Relaxed structures from a DFT study of interstitial P in SrTiO3 (Pm-3m)

They can include metastable forms and reference structures, such as a clean host or a free molecule. Learned potentials proposed many of the starting structures, and made any amorphous part.

A periodic cell (O36PSr12Ti12, charge -1), relaxed in r2SCAN:
61
Lattice="3.9067 7.8133 3.9067 3.9067 3.9067 -7.8133 -3.9067 7.8133 -3.9067" pbc="T T T"
Ti 1.953 9.881 -9.762
O 0.003 10.125 -9.822
Sr -0.021 7.837 -7.805
O -1.853 9.776 -7.798
O 1.891 9.827 -7.803
Sr 3.926 11.718 -7.76
O 2.068 13.665 -7.802
Sr 0.033 11.581 -7.303
Ti 1.891 5.876 -5.871
O -0.048 5.978 -5.913
O 1.81 7.858 -5.94
O 3.913 9.718 -5.927
Ti 1.98 13.72 -5.858
Ti 5.817 13.719 -5.859
O 2.12 15.649 -5.888
P 3.908 4.851 -5.821
O 3.913 6.528 -5.82
Ti 1.983 9.702 -5.82
Ti -1.968 9.753 -5.817
O 1.952 11.713 -5.761
O 3.909 13.583 -5.811
O 5.695 15.651 -5.834
O -0.013 9.734 -5.696
Sr 3.893 11.72 -3.962
O 1.871 5.931 -3.897
Sr 0.03 7.821 -3.945
O 2.093 9.681 -3.896
O -2.026 9.802 -3.908
O 5.821 9.817 -3.92
Sr 0.02 11.737 -3.861
O 1.932 13.724 -3.92
O 5.867 13.658 -3.935
Sr 3.972 7.862 -3.796
O 0.071 9.883 -2.07
Ti 1.893 5.859 -1.973
O 3.925 5.95 -1.987
O -1.447 7.748 -1.978
Ti -1.859 9.78 -1.952
O 2.086 11.712 -2.024
O 0.03 13.619 -2.001
Ti 1.989 13.632 -1.981
O 1.898 15.645 -1.982
O 2.009 3.902 -1.922
O 0.009 5.642 -1.933
O 1.817 7.79 -1.877
Ti 1.976 9.736 -1.934
Ti 5.848 9.886 -1.927
O 5.349 11.658 -1.938
O -1.793 11.761 -1.916
O 3.895 9.529 -1.842
Sr -0.031 3.926 -0.079
O 1.974 5.819 -0.011
Sr 3.904 7.779 -0.024
O 1.869 9.85 -0.011
Sr 3.854 11.717 0.035
Sr 0.007 11.754 -0.004
O 1.957 13.645 -0.022
Ti 1.939 5.8 1.911
O 1.98 7.811 1.852
O 3.884 9.844 1.883
Sr 3.867 7.694 3.465

A periodic cell (O36PSr12Ti12, charge +1), relaxed in r2SCAN:
61
Lattice="3.9067 7.8133 3.9067 3.9067 3.9067 -7.8133 -3.9067 7.8133 -3.9067" pbc="T T T"
Ti 2.007 9.736 -9.629
O -0.062 9.777 -9.624
O 1.989 11.624 -9.366
Sr 3.85 15.602 -7.855
Sr 0.028 7.815 -7.816
Sr 3.898 7.773 -7.782
O 2.04 9.593 -7.778
Sr 0.014 11.752 -7.847
O 1.839 13.704 -7.843
O 3.89 5.732 -6.056
Ti 1.968 13.691 -6.002
O 3.866 13.674 -5.97
O 2.081 7.793 -5.873
O 0.007 9.704 -5.937
Ti 2.008 9.812 -5.876
Ti -1.919 9.922 -5.902
O 1.939 11.709 -5.912
O 1.908 15.608 -5.877
Ti 1.989 5.864 -5.845
O 5.804 7.779 -5.828
O 3.911 9.806 -5.843
O -0.049 5.969 -5.667
O 0.012 13.625 -5.712
O -2.141 7.862 -5.598
P -1.875 7.755 -3.955
O -1.86 10.206 -4.027
Sr 3.889 11.69 -3.958
Sr 0.017 3.916 -3.912
O 2.174 5.895 -3.928
Sr 0.723 7.841 -3.875
Sr 4.032 7.816 -3.942
O 5.847 9.719 -3.908
O 2.013 9.879 -3.9
Sr 0.071 11.711 -3.903
Sr 7.219 11.718 -3.926
O 2.069 13.723 -3.862
O 5.667 13.687 -3.922
O -2.244 6.151 -3.84
O 1.975 3.941 -2.204
Ti -1.95 9.565 -2.193
O -0.005 5.84 -2.096
O -0.028 13.624 -2.071
Ti 1.974 13.609 -2.057
O 0.018 9.713 -1.991
O 3.886 9.775 -1.967
O -0.051 2.047 -1.885
Ti 2.029 5.844 -1.915
O 2.049 7.802 -1.856
Ti 5.872 9.727 -1.91
Ti 2.006 9.776 -1.898
O 5.738 11.71 -1.903
O 1.961 11.769 -1.842
O 1.845 5.741 -0.042
Sr 0.061 7.826 -0.002
Sr 3.889 7.807 0.023
O 5.748 9.611 0.026
O 1.971 9.791 -0.01
O 1.864 11.747 1.837
Ti 1.953 5.738 1.919
O 1.925 7.82 1.865
Ti 1.945 9.787 1.925

A periodic cell (O36PSr12Ti12, charge +3), relaxed in r2SCAN:
61
Lattice="3.9067 7.8133 3.9067 3.9067 3.9067 -7.8133 -3.9067 7.8133 -3.9067" pbc="T T T"
O 1.4 11.785 -10.091
Ti 1.925 9.71 -9.725
P -0.002 12.211 -9.411
O 1.892 13.615 -7.87
Sr -0.031 7.896 -7.787
O 1.935 9.874 -7.838
Sr 3.896 11.76 -7.753
Sr -0.021 11.675 -6.949
O 2.502 3.982 -6.204
O 3.898 5.939 -5.983
O 3.905 13.851 -5.974
Ti 1.791 6.017 -5.872
O -1.891 7.824 -5.914
O 1.881 7.821 -5.883
O 3.903 9.638 -5.853
Ti 5.815 9.808 -5.863
O 5.729 11.751 -5.864
Ti 5.824 13.71 -5.851
O 1.818 15.663 -5.868
O 3.916 17.331 -5.892
Ti -1.998 9.743 -5.803
Ti 2.001 9.789 -5.765
O 2.098 11.732 -5.759
Ti 1.987 13.719 -5.797
O 0.024 9.703 -5.721
O 0.006 13.685 -5.694
O 1.985 5.824 -3.963
O 5.885 9.748 -3.952
O 5.759 13.781 -3.955
O 2.019 2.087 -3.933
Sr 3.924 7.778 -3.878
Sr -0.027 7.864 -3.918
O 2.024 9.743 -3.893
O -1.936 9.823 -3.918
Sr 3.924 11.733 -3.916
O 2.09 13.718 -3.926
Sr 0.026 3.917 -3.831
Sr 0.015 11.778 -3.82
O -0.016 13.743 -2.114
O -1.773 3.958 -1.978
O -0.057 6.156 -2.003
O 2.126 7.861 -1.981
O 0.008 9.597 -1.96
Ti -1.778 9.915 -1.956
O 3.985 10.034 -1.952
O -1.845 11.73 -1.978
O 1.798 11.721 -2.014
O 1.778 3.971 -1.877
Ti 1.883 5.943 -1.903
Ti 5.924 9.704 -1.94
Ti 2.072 9.788 -1.921
O 3.914 13.478 -1.933
Ti 1.937 13.63 -1.944
O 1.916 13.672 -0.064
Sr 0.001 3.927 -0.016
O 1.827 5.926 -0.008
Sr 3.905 7.82 -0.033
O 1.987 9.803 -0.028
Sr 0.047 11.751 -0.003
O 3.9 9.691 1.928
Sr 3.899 7.722 3.449

A periodic cell (O36PSr12Ti12, charge +5), relaxed in r2SCAN:
61
Lattice="3.9067 7.8133 3.9067 3.9067 3.9067 -7.8133 -3.9067 7.8133 -3.9067" pbc="T T T"
O -0.016 9.892 -9.812
O 1.879 7.821 -9.598
Ti 2.18 13.952 -9.417
O 1.961 9.984 -7.869
Sr -0.05 11.682 -7.867
Sr 3.847 7.819 -7.844
Sr 3.908 11.712 -7.792
O 1.703 13.528 -7.765
Sr 3.958 15.714 -7.629
O 4.364 5.384 -6.662
O -0.016 9.522 -5.977
Ti 5.694 9.77 -5.974
Ti -1.955 9.891 -6.003
Ti 1.742 5.838 -5.939
O 2.144 7.761 -5.947
Ti 1.886 9.783 -5.917
O 3.835 9.863 -5.911
O 3.856 13.647 -5.927
O 1.998 15.627 -5.939
O 1.868 3.915 -5.775
O -0.056 6.05 -5.788
O 5.625 7.834 -5.726
O 1.836 11.732 -5.718
Ti 1.925 13.692 -5.733
O -2.248 7.982 -4.857
Sr 0.402 7.733 -3.986
Sr 7.142 11.482 -4.039
Sr 3.776 11.686 -3.956
Sr 3.915 15.61 -3.961
O 2.132 5.901 -3.949
O 1.893 9.719 -3.868
O 5.642 9.738 -3.894
Sr 0.077 11.852 -3.904
O 5.721 13.561 -3.908
O 1.892 17.375 -3.874
Sr 3.856 7.886 -3.83
O -1.427 9.965 -3.815
O 1.95 13.899 -3.805
P -2.227 8.715 -3.522
O -1.565 7.912 -2.393
O 2.075 3.876 -2.066
O 2.024 11.759 -2.071
Ti -1.913 5.749 -1.964
O 0.03 5.747 -2.006
Ti 1.985 5.878 -1.999
Ti 5.819 9.709 -1.981
O 1.847 7.83 -1.856
O 3.869 9.715 -1.896
Ti 2.001 9.756 -1.941
O -0.049 13.635 -1.911
O 0.037 2.024 -1.843
O 3.883 5.965 -1.82
Ti 1.842 13.542 -1.848
O 0.049 10 -1.591
O 1.899 5.706 -0.008
Sr 3.818 7.812 -0.007
Sr 3.904 11.702 -0.02
O 1.959 13.423 0.036
O 2.054 9.903 0.053
O 1.899 7.806 1.799
Ti 1.919 9.757 1.901

A periodic cell (O36PSr12Ti12, atomic moments summing to 0.6 μB), relaxed in r2SCAN:
61
Lattice="3.9067 7.8133 3.9067 3.9067 3.9067 -7.8133 -3.9067 7.8133 -3.9067" pbc="T T T"
O 0.002 10.144 -9.803
O -1.859 9.768 -7.793
O 1.9 9.819 -7.805
Sr 3.931 11.716 -7.76
O 2.037 13.655 -7.828
Sr 0.023 11.553 -7.348
Ti 1.813 5.917 -5.868
O -0.066 5.983 -5.902
O 1.785 7.86 -5.94
O 3.912 9.703 -5.922
Ti 1.974 13.719 -5.851
Ti 5.82 13.717 -5.861
O 2.114 15.642 -5.901
P 3.916 4.927 -5.826
O 3.902 6.521 -5.819
Ti -1.981 9.743 -5.812
Ti 1.978 9.717 -5.816
O 1.946 11.709 -5.783
O 3.912 13.58 -5.818
O 5.705 15.639 -5.815
O -0.021 9.757 -5.693
Sr 3.894 11.718 -3.962
O 1.92 5.894 -3.926
Sr 0.021 7.828 -3.934
O 2.092 9.689 -3.898
O -2.059 9.768 -3.877
O 5.833 9.815 -3.922
Sr 0.029 11.749 -3.879
O 5.902 13.622 -3.904
O 1.938 13.722 -3.924
Sr 3.868 15.658 -3.905
Sr 3.978 7.877 -3.781
O 0.087 9.88 -2.07
O 0.016 5.653 -1.963
Ti 1.907 5.854 -1.967
O 3.928 5.93 -1.988
O -1.463 7.751 -1.97
O 2.081 11.712 -2.019
O 0.026 13.634 -2.014
Ti 1.959 13.622 -1.974
O 1.895 15.644 -1.972
O 2.01 3.895 -1.918
Ti -1.945 5.98 -1.945
O 1.832 7.785 -1.906
Ti 2.007 9.734 -1.932
Ti -1.782 9.822 -1.944
Ti 5.857 9.892 -1.927
O 5.363 11.658 -1.936
O -1.777 11.764 -1.922
O 3.899 9.535 -1.847
Sr -0.039 3.946 -0.097
O 1.962 5.824 -0.019
Sr 3.907 7.783 -0.021
O 1.881 9.838 -0.008
Sr 3.858 11.71 0.039
Sr 0.018 11.758 0.014
O 1.934 13.637 -0.019
Ti 1.927 5.813 1.911
O 1.981 7.803 1.86
O 3.882 9.831 1.892
Sr 3.862 7.661 3.483

A periodic cell (O36PSr12Ti12, charge +2, atomic moments summing to 0.6 μB), relaxed in r2SCAN:
61
Lattice="3.9067 7.8133 3.9067 3.9067 3.9067 -7.8133 -3.9067 7.8133 -3.9067" pbc="T T T"
O -0.042 9.806 -9.66
Ti 1.986 9.764 -9.633
O 1.935 11.716 -9.619
Sr 0.027 7.828 -7.789
Sr 3.906 7.789 -7.767
O 2.024 9.705 -7.802
Sr 0.009 11.76 -7.846
O 1.847 13.716 -7.832
Sr 3.88 15.636 -7.823
O 3.867 5.798 -5.98
O 3.887 13.652 -6
O 2.036 7.825 -5.865
O -0.018 9.697 -5.892
Ti -1.942 9.896 -5.877
O 1.914 11.717 -5.93
Ti 1.986 13.683 -5.95
O 1.953 15.614 -5.855
O 5.785 15.668 -5.932
Ti 1.959 5.891 -5.825
O 5.801 7.802 -5.83
Ti 2.009 9.819 -5.845
O 3.907 9.811 -5.833
O -0.061 5.957 -5.716
O 0.005 13.656 -5.729
P -1.868 7.525 -4.189
Sr 3.92 11.672 -3.959
Sr 0.031 3.946 -3.893
O 2.102 5.888 -3.896
Sr 4.02 7.838 -3.919
O 5.888 9.751 -3.911
O -1.92 9.932 -3.924
O 2.006 9.879 -3.898
Sr 0.004 11.659 -3.94
O 2.097 13.641 -3.947
O 5.682 13.705 -3.915
Sr 0.679 7.893 -3.822
Sr 7.27 11.797 -3.844
Ti 1.97 13.504 -2.153
O -0.029 5.869 -2.09
O -0.018 13.563 -2.147
O 1.977 3.92 -2.045
O 3.91 9.738 -1.979
Ti -1.924 9.752 -1.992
O -0.037 2.025 -1.866
Ti 2.023 5.864 -1.901
Ti 5.882 9.738 -1.908
O 0.016 9.767 -1.921
Ti 2.037 9.766 -1.875
O 2.006 11.709 -1.903
O 5.74 11.725 -1.897
O 1.748 15.563 -1.873
O 2.026 7.813 -1.84
O 1.674 13.78 -0.065
O 1.821 5.788 -0.025
Sr 0.039 7.819 -0.006
Sr 3.898 7.816 0.018
O 5.769 9.68 0.041
O 2.024 9.804 0.003
Ti 1.978 5.822 1.924
O 1.961 7.813 1.901
Ti 1.95 9.811 1.941

A periodic cell (O36PSr12Ti12, charge +4, atomic moments summing to 0.7 μB), relaxed in r2SCAN:
61
Lattice="3.9067 7.8133 3.9067 3.9067 3.9067 -7.8133 -3.9067 7.8133 -3.9067" pbc="T T T"
O 1.351 11.833 -9.976
Ti 1.92 9.673 -9.726
P 0.049 12.484 -9.472
O 1.804 13.56 -7.921
O 1.942 9.87 -7.839
Sr 3.896 11.732 -7.775
Sr -0.046 11.572 -7.094
O 3.911 6.115 -6.059
O 2.612 4.031 -6.001
O 3.89 13.819 -6.006
Ti 1.723 6.037 -5.89
O -1.889 7.814 -5.885
O 1.801 7.83 -5.9
O 3.903 9.609 -5.853
Ti 5.802 9.813 -5.884
O 5.73 11.743 -5.897
Ti 5.811 13.676 -5.863
O 1.807 15.652 -5.915
O 3.914 17.334 -5.858
Ti -2.012 9.726 -5.8
Ti 1.983 9.786 -5.764
O 2.063 11.72 -5.79
Ti 1.956 13.679 -5.818
O 0.019 9.744 -5.711
O 0.005 13.611 -5.744
O 2.038 5.82 -3.983
O 1.995 2.029 -3.912
Sr 3.919 7.791 -3.891
Sr -0.017 7.868 -3.913
O 2.027 9.746 -3.888
O -1.891 9.806 -3.87
O 5.899 9.844 -3.925
Sr 3.888 11.723 -3.932
Sr 0.03 11.8 -3.861
O 2.066 13.715 -3.944
O 5.723 13.681 -3.92
Sr 3.841 15.679 -3.897
Sr 0.027 3.903 -3.824
O -0.018 13.775 -2.114
O -0.05 6.114 -2.024
O 2.153 7.847 -1.975
Ti 5.927 9.67 -1.955
Ti -1.685 9.973 -1.971
O 4.001 10.051 -1.954
O 1.793 11.72 -1.996
O -1.798 3.935 -1.944
O 1.814 3.942 -1.898
Ti 1.914 5.925 -1.934
O 0.062 9.582 -1.91
Ti 2.1 9.787 -1.915
O -1.75 11.768 -1.912
O 3.877 13.47 -1.895
Ti 1.899 13.625 -1.937
Sr 0.003 3.971 -0.066
O 1.844 5.894 -0.018
Sr 3.913 7.815 -0.038
O 2.035 9.807 -0.007
Sr 0.071 11.754 0.019
O 1.873 13.703 -0.035
O 3.895 9.684 1.985
Sr 3.868 7.698 3.484

A periodic cell (O36PSr12Ti12, charge +5), relaxed in r2SCAN:
61
Lattice="3.9067 7.8133 3.9067 3.9067 3.9067 -7.8133 -3.9067 7.8133 -3.9067" pbc="T T T"
O 1.232 11.969 -9.816
Ti 1.927 9.685 -9.748
O -1.818 9.893 -7.824
O 1.816 9.858 -7.803
Sr 3.947 11.699 -7.756
O 2.233 13.679 -7.751
Sr -0.012 11.727 -7.598
O 2.71 5.763 -7.523
P 3.916 5.162 -6.506
Ti -2.028 9.764 -5.985
O 3.926 17.357 -5.962
O 2.723 4.132 -5.939
O -1.847 7.821 -5.871
O 1.696 7.836 -5.895
O 3.88 9.662 -5.904
Ti 5.756 9.735 -5.927
O 0.001 13.637 -5.919
Ti 1.855 9.812 -5.842
O 2.029 11.74 -5.833
O 5.796 11.71 -5.845
Ti 1.997 13.661 -5.795
O 1.885 15.667 -5.832
Ti 1.728 6.028 -5.693
O -0.069 9.894 -5.635
O 4.001 13.754 -5.62
O 3.897 6.234 -5.4
Sr 3.916 11.657 -3.988
O 1.702 5.811 -3.876
O -1.899 5.854 -3.938
Sr -0.102 7.832 -3.896
O 2.067 9.769 -3.904
O 5.841 9.784 -3.919
Sr 0.015 11.797 -3.926
O 1.928 13.689 -3.927
Sr 3.844 15.674 -3.916
Sr 3.937 7.943 -3.771
O -2.702 9.656 -3.615
O 3.93 13.428 -2.159
O 0.006 9.604 -2.13
O 0.016 13.617 -2.118
Ti 5.963 9.701 -2.007
Ti 2.058 9.763 -2.014
O -1.797 11.729 -1.98
Ti 1.948 13.571 -2.018
O -1.807 3.912 -1.869
Ti 1.934 5.889 -1.929
O -0.092 6.127 -1.872
O 2.097 7.843 -1.942
O 3.984 9.963 -1.888
O 1.865 11.686 -1.946
O 1.812 3.921 -1.847
Ti -1.714 9.92 -1.757
Sr 0.017 15.185 -0.524
Sr 3.913 7.766 -0.081
Sr -0.028 4.07 -0.035
O 1.923 5.902 -0.012
O 1.825 9.785 0.016
Sr 0.097 11.717 0.036
Sr 3.854 11.701 0.044
O 3.907 9.639 1.727
Ti 1.982 9.721 1.841

A periodic cell (O36PSr12Ti12, charge +3), relaxed in r2SCAN:
61
Lattice="3.9067 7.8133 3.9067 3.9067 3.9067 -7.8133 -3.9067 7.8133 -3.9067" pbc="T T T"
O 0.043 9.697 -9.655
O 1.976 11.661 -9.72
Ti 1.944 13.633 -9.727
Sr -0.073 11.742 -8.063
O 2.328 9.488 -7.927
O 1.843 13.639 -7.829
Sr 3.891 15.603 -7.712
O 0.148 9.786 -6.29
O 1.869 11.54 -6.179
Ti 2.299 9.41 -6.143
O 3.919 5.742 -6.039
O -1.797 7.809 -5.967
O 3.87 13.6 -5.969
Ti 1.966 5.744 -5.853
Ti -2.062 9.707 -5.884
Ti 1.889 13.717 -5.867
O 0.025 5.806 -5.828
O 2.029 7.698 -5.785
O 5.726 7.783 -5.798
Ti 5.881 9.851 -5.752
O 5.775 11.7 -5.812
Ti 5.794 13.664 -5.809
O 1.958 15.572 -5.842
O 3.954 9.755 -5.614
P 0.645 10.95 -5.336
O 1.523 10.044 -4.289
O 2.066 5.757 -3.975
O -1.767 9.731 -3.968
Sr 3.872 15.561 -3.983
Sr 3.949 7.704 -3.872
Sr 0.015 7.774 -3.889
O 6.016 9.694 -3.884
Sr 3.872 11.723 -3.874
O 1.979 13.522 -3.945
O 5.756 13.72 -3.943
Sr -0.175 11.894 -3.192
O 3.869 9.741 -2.197
O 0.037 5.85 -2.14
O 1.925 7.836 -2.137
O 5.855 11.652 -2.051
O 1.873 3.856 -2.043
Ti -1.919 5.826 -2.042
Ti 5.81 9.738 -1.952
Ti 1.952 5.763 -1.947
O 3.894 5.9 -1.933
O 1.948 11.708 -1.875
Ti 2.027 13.675 -1.947
O 0.019 13.846 -1.927
Ti 1.951 9.713 -1.831
O -0.002 9.773 -1.83
Sr 0.174 3.721 -0.095
Sr 0.035 7.793 -0.084
O 5.698 9.747 -0.057
O 1.871 5.86 0.006
Sr 3.899 7.744 0.005
O 2.092 9.61 -0.03
Sr 3.905 11.697 -0.012
O 1.918 13.722 -0.034
Sr 0.02 15.566 0.007
O 1.969 11.643 1.786
O 3.914 9.623 2.051

A periodic cell (O36PSr12Ti12, charge -1), relaxed in r2SCAN:
61
Lattice="3.9067 7.8133 3.9067 3.9067 3.9067 -7.8133 -3.9067 7.8133 -3.9067" pbc="T T T"
O 1.99 7.808 -9.443
O 1.971 9.965 -7.89
O 1.945 13.535 -7.871
Sr 3.688 15.742 -7.858
Sr -0.045 11.716 -7.842
Sr 3.872 19.379 -7.745
O 1.989 7.795 -6.123
O 1.859 15.608 -6.056
O 3.913 5.828 -5.956
O -0.032 9.723 -6.03
Ti 1.846 9.793 -5.995
Ti 1.973 5.907 -5.906
O 3.895 9.826 -5.906
Ti 5.826 9.82 -5.869
Ti 2.012 13.668 -5.917
O 3.876 17.514 -5.863
O 1.947 3.859 -5.751
O -0.064 5.959 -5.817
O 5.783 7.803 -5.827
Ti -2.109 9.748 -5.799
O 1.894 11.712 -5.77
O 3.833 13.654 -5.772
Ti 6.034 13.683 -5.603
O 1.854 9.531 -4.121
Sr 0.093 4.167 -4.033
O 1.983 5.911 -3.992
Sr -0.069 7.805 -3.985
Sr 3.894 7.8 -3.982
O 5.856 9.838 -3.951
Sr 3.897 11.674 -4.025
Sr -0.048 11.791 -4.012
O 1.887 13.889 -3.959
O -1.597 9.868 -3.909
Sr 3.835 15.608 -3.926
O 1.908 17.394 -3.933
O 5.609 13.409 -3.801
O 1.973 11.767 -2.433
Ti 1.91 9.803 -2.273
O -1.968 7.794 -2.154
O 1.848 3.858 -2.104
O -0.035 5.865 -2.063
O 1.932 7.757 -2.11
O 3.859 9.759 -2.128
Ti 1.913 13.64 -2.053
Ti -1.987 5.797 -2.009
O 3.854 5.79 -2.015
Ti 1.952 5.905 -2.026
Ti -1.95 9.756 -2.026
O -0.039 13.582 -2.023
O 0.03 9.8 -1.888
Ti 5.779 9.762 -1.901
O 1.814 15.625 -1.841
O 0.083 1.945 -1.056
O 1.919 5.844 -0.065
Sr 3.887 7.655 -0.134
Sr -0.054 7.763 -0.089
Sr 0.06 4.073 0.032
P 1.889 9.943 -0.042
O 1.85 13.432 -0.044
O 3.348 9.857 0.649
O 2.036 7.808 1.917

A periodic cell (O78PSr26Ti26, charge -1), relaxed in r2SCAN:
131
Lattice="11.72 3.9067 0 0 11.72 -3.9067 3.9067 0 11.72" pbc="T T T"
Ti 5.813 9.762 -1.955
Ti 9.753 9.824 -1.96
Ti 1.957 9.851 -1.95
O 7.827 9.88 -1.981
O 2.426 11.623 -1.968
O 9.95 11.721 -1.988
O 11.719 13.989 -1.99
O 1.769 7.808 -1.937
O 3.928 9.477 -1.925
O 5.7 11.67 -1.939
O 7.793 13.402 -1.91
Ti 9.753 13.759 -1.944
Sr 11.708 7.853 -0.106
O 1.963 2.005 -0.019
Sr 3.917 3.916 -0.015
Sr 7.781 3.908 -0.034
O 1.974 5.834 -0.008
O 5.807 5.86 -0.011
O 9.741 5.857 -0.027
Sr 3.893 7.792 0.013
Sr 7.794 7.821 -0.024
O 5.886 9.747 -0.002
O 1.9 9.772 0.019
O 9.755 9.809 -0.004
Sr 3.928 11.71 0.038
Sr 7.815 11.701 0.012
Sr 11.715 11.706 0.014
O 9.826 13.636 0.022
O 3.976 2.017 1.881
O 5.942 3.887 1.937
Ti 5.851 5.843 1.945
O 7.75 5.92 1.902
Ti 9.659 5.888 1.941
O 1.971 7.794 1.921
O 9.545 7.87 1.916
Ti 5.888 9.743 1.946
O 11.719 9.707 1.929
O 3.904 9.774 1.928
O 5.831 11.729 1.946
O 7.806 13.674 1.91
Ti 5.891 1.926 1.96
Ti 2.075 1.987 1.955
O 9.296 3.817 1.969
O 2.168 3.956 1.982
P 11.725 4.909 1.982
Ti 1.961 5.805 1.957
O 3.932 5.911 1.987
O 11.714 6.574 1.971
O 5.861 7.831 1.961
Ti 1.993 9.688 1.986
Ti 9.762 9.717 1.954
O 7.789 9.858 1.976
O 9.755 11.71 1.993
Ti 9.736 13.605 1.996
O 11.716 13.592 2.082
O 2.066 1.965 3.922
O 5.822 1.962 3.911
Sr 3.936 3.901 3.916
Sr 7.782 3.893 3.949
O 5.883 5.833 3.907
O 9.663 5.915 3.919
Sr 3.924 7.786 3.905
Sr 7.8 7.806 3.899
O 9.8 9.736 3.913
O 5.844 9.762 3.891
O 13.636 9.799 3.912
Sr 3.904 11.707 3.859
Sr 7.794 11.703 3.918
Sr 11.709 11.69 3.908
O 13.725 13.584 3.905
O 9.682 13.666 3.922
Sr 11.724 7.856 4.021
Sr 11.724 3.718 4.361
O 3.904 5.913 5.833
Ti 9.744 5.854 5.848
O 11.717 5.88 5.82
O 5.933 7.798 5.819
O 13.705 7.822 5.84
O 3.912 9.639 5.829
Ti 5.884 9.728 5.831
O 7.82 9.796 5.824
O 5.824 11.702 5.812
O 9.819 11.706 5.847
Ti 13.637 13.632 5.835
O 11.713 13.718 5.781
O 3.908 1.938 5.931
Ti 5.852 1.93 5.879
O 5.821 3.907 5.877
O 9.774 3.892 5.899
O 13.663 3.897 5.942
Ti 5.861 5.843 5.865
O 7.805 5.807 5.906
Ti 13.686 5.857 5.862
O 9.731 7.808 5.899
O 11.716 9.715 5.902
Ti 9.773 9.761 5.867
Ti 13.682 9.758 5.869
O 13.592 11.704 5.891
Ti 9.746 13.67 5.865
Sr 3.893 11.577 7.381
O 5.924 1.95 7.807
Sr 3.902 3.908 7.82
Sr 7.811 3.912 7.818
O 9.786 5.848 7.816
O 5.828 5.89 7.803
O 13.628 5.919 7.806
Sr 3.906 7.822 7.81
Sr 7.803 7.81 7.806
Sr 11.72 7.817 7.82
O 5.871 9.733 7.79
O 13.701 9.744 7.809
O 9.734 9.77 7.815
Sr 7.838 11.72 7.774
Sr 11.723 11.711 7.818
O 9.845 13.641 7.805
O 13.649 13.689 7.788
Sr 11.714 3.908 7.862
O 3.908 1.998 9.718
O 5.941 3.905 9.721
O 13.725 3.881 9.663
O 7.804 5.973 9.729
O 7.82 1.876 9.815
Ti 5.868 1.981 9.776
O 9.684 3.895 9.772
O 3.906 5.733 9.767
O 11.713 5.74 9.776
Ti 5.835 5.911 9.761
Ti 9.752 5.881 9.75
Ti 13.641 5.886 9.759
O 9.935 7.788 9.753
O 13.587 7.81 9.781

A periodic cell (O78PSr26Ti26, charge +1), relaxed in r2SCAN:
131
Lattice="11.72 3.9067 0 0 11.72 -3.9067 3.9067 0 11.72" pbc="T T T"
O 1.921 7.829 -2.067
O 3.914 9.755 -2.057
Ti 9.79 9.747 -1.956
O 5.868 7.8 -1.949
Ti 5.936 9.715 -1.921
O 9.758 11.698 -1.926
Ti 9.785 13.634 -1.882
O 7.816 13.65 -1.938
Ti 2.011 9.735 -1.757
O 7.828 9.733 -1.783
O 5.952 11.692 -1.839
O 11.698 13.652 -1.793
O 1.961 11.613 -1.49
O 2.003 2.403 -0.111
O 5.951 2.003 -0.001
Sr 3.976 3.909 0.025
Sr 7.752 3.905 0.011
Sr 11.153 3.929 0.022
O 1.859 5.853 -0.03
O 5.947 5.888 0.024
O 9.614 5.861 0.01
Sr 3.95 7.733 0.047
Sr 7.841 7.779 0.009
Sr 11.684 7.809 0.012
O 5.746 9.67 0.034
O 9.873 9.769 0.023
Sr 3.958 11.724 0.009
Sr 7.843 11.707 0.014
Sr 11.726 11.679 0.047
O 9.678 13.642 0.037
O 2.096 9.515 0.07
Ti 1.947 1.735 1.73
O 11.699 5.78 1.842
O 3.932 1.88 1.916
O 3.907 5.829 1.863
O 7.809 9.708 1.879
Ti 5.868 9.759 1.924
Ti 9.77 9.759 1.948
O 5.919 11.705 1.857
O 11.724 13.63 1.874
O 13.634 15.6 1.902
Ti 5.904 1.978 2.014
O 1.928 3.892 1.98
O 5.873 3.909 1.962
O 9.675 3.889 1.999
Ti 1.957 5.753 1.95
Ti 5.865 5.86 1.999
Ti 9.758 5.873 1.972
O 1.983 7.78 2.05
O 9.795 7.804 1.962
Ti 1.972 9.697 2.006
O 9.729 11.711 2.002
Ti 9.788 13.669 1.964
O 7.792 5.895 2.078
O 5.819 7.82 2.078
O 3.924 9.799 2.099
O 11.713 9.779 2.063
O 1.907 2.01 3.904
O 5.884 2.021 3.932
Sr 3.866 3.826 3.86
Sr 7.83 3.893 3.921
Sr 11.686 3.919 3.929
O 2.069 5.813 3.924
O 5.74 5.82 3.938
O 9.845 5.879 3.911
Sr 3.875 7.741 3.91
Sr 11.776 7.749 3.85
Sr 7.845 7.775 3.894
O 9.64 9.736 3.922
Sr 3.866 11.725 3.913
Sr 7.879 11.747 3.923
Sr 11.746 11.685 3.899
O 9.835 13.71 3.901
O 13.598 13.677 3.912
O 5.976 9.945 3.961
O 11.726 9.658 5.728
O 3.913 1.889 5.833
O 7.804 5.808 5.753
Ti 13.685 5.819 5.757
O 3.899 9.702 5.78
Ti 5.888 9.69 5.77
Ti 9.832 9.72 5.813
Ti 13.703 9.718 5.841
O 9.907 11.72 5.811
O 13.591 11.704 5.84
Ti 13.675 13.629 5.84
Ti 9.829 13.711 5.828
Ti 5.874 1.909 5.893
O 7.806 1.999 5.942
O 9.801 3.909 5.854
Ti 5.869 5.786 5.891
Ti 9.778 5.852 5.863
O 11.71 5.912 5.914
O 9.669 7.815 5.873
O 13.746 7.808 5.904
O 5.933 7.873 5.873
O 11.734 13.741 5.872
O 5.806 3.896 5.975
O 3.908 5.943 5.98
O 7.791 9.896 6.043
O 5.679 11.798 6.176
O 5.806 1.757 7.83
Sr 3.868 3.897 7.784
Sr 7.872 3.939 7.789
Sr 11.754 3.919 7.8
O 13.702 5.839 7.809
O 9.67 5.864 7.808
O 5.972 5.968 7.781
Sr 3.897 7.817 7.834
Sr 7.868 7.822 7.831
Sr 11.749 7.792 7.784
O 9.969 9.735 7.838
O 13.56 9.78 7.828
P 5.942 11.688 7.8
Sr 8.545 11.712 7.838
Sr 11.849 11.736 7.829
O 13.682 13.616 7.828
O 5.63 10.066 7.896
O 5.901 3.964 9.487
O 7.825 1.902 9.716
Ti 5.886 2.134 9.724
O 13.668 3.903 9.738
O 3.907 5.83 9.671
O 11.693 5.846 9.677
Ti 5.883 5.91 9.744
Ti 13.675 5.879 9.696
O 3.88 2.051 9.798
O 9.729 3.92 9.774
Ti 9.79 5.865 9.774
O 13.627 7.816 9.766
O 7.807 5.89 9.862
